Sr4MgHf3O10 (I-4m2)

Sr4MgHf3O10 was derived from Sr4MgTi3O10 (Cm) by relaxing it anew from a structure of space group I-4m2, then replacing Ti by Hf.

How was it computed?
PBEsol: plane-wave DFT (VASP), gave the structure
CHGNet 0.3.0: machine-learned potential, relaxed for itself

Computing times, on virtual CPUs of a shared server
Method | k-points | One run
PBEsol (VASP) | 7×7×7 | 2.7 min on 12 CPUs
TPSS (VASP) | 7×7×7 | 17 min on 16 CPUs
CHGNet 0.3.0 | n/a | under 1 s on 1 CPU
One run is the wall time to compute the 18-atom cell from scratch, at fixed geometry with those k-points, plus any analysis of its bands, orbitals and charges, which differs between methods.

An atom moved by 1.7 Å as the cell relaxed, so its bonds may not be those that it was built with. A machine-learned potential finds that this structure, once disturbed, distorts and gains at least 121 meV per atom.

Where are the atoms?
The crystal is tetragonal, I-4m2 (No. 119), with a = 4.066 Å, c = 36.002 Å. Its sites are O 4f (0, 1/2, 0.1139), 4e (0, 0, 0.1717), 4f (1/2, 0, 0), 4e (0, 0, 0.0571), 4f (1/2, 0, 0.1140); Mg 2d (1/2, 0, 1/4); Hf 2a (0, 0, 0), 4e (0, 0, 0.1153); Sr 4e (0, 0, 0.4441), 4e (0, 0, 0.3359). Hf has 6 O at 2.03 to 2.10 Å.

What does the calculation predict?
Property | PBEsol | CHGNet 0.3.0
Formation energy (eV/atom) | −3.055 | n/a
Volume per atom (Å³) | 16.53 | 17.32

It has no band gap in PBEsol.

What is known of its stability?
At 0 K, CHGNet 0.3.0 finds it unstable, with imaginary vibration at the zone centre (down to 44i cm⁻¹).